Relaxed structures: PbSiC2

In PbSiC2, every Si atom was replaced by Ge or Sn. Each began in the structure of PbSiC2, and the atoms and the lattice relaxed within its symmetry.

PbGeC2 (P-4m2), held on the lattice of PbSiC2, relaxed in PBEsol (GPAW):
{"group": "P-4m2", "cell": {"a": 3.363, "c": 4.851}, "sites": [["C", "2g", 0, 0.5, 0.2129], ["Ge", "1a", 0, 0, 0], ["Pb", "1c", 0.5, 0.5, 0.5]]}
